Relaxed structures: SnSiGe2

In SnSiGe2, every Sn atom was replaced by Zr, Hf, Ta or Pb. Each began in the structure of SnSiGe2, and the atoms and the lattice relaxed within its symmetry.

ZrSiGe2 (R3m), unstable to distortion according to a learned potential, relaxed in PBEsol (GPAW):
{"group": "R3m", "cell": {"a": 3.952, "c": 21.626}, "sites": [["Ge", "3a", 0, 0, 0.3871], ["Ge", "3a", 0, 0, 0.8693], ["Si", "3a", 0, 0, 0.4986], ["Zr", "3a", 0, 0, 0.995]]}
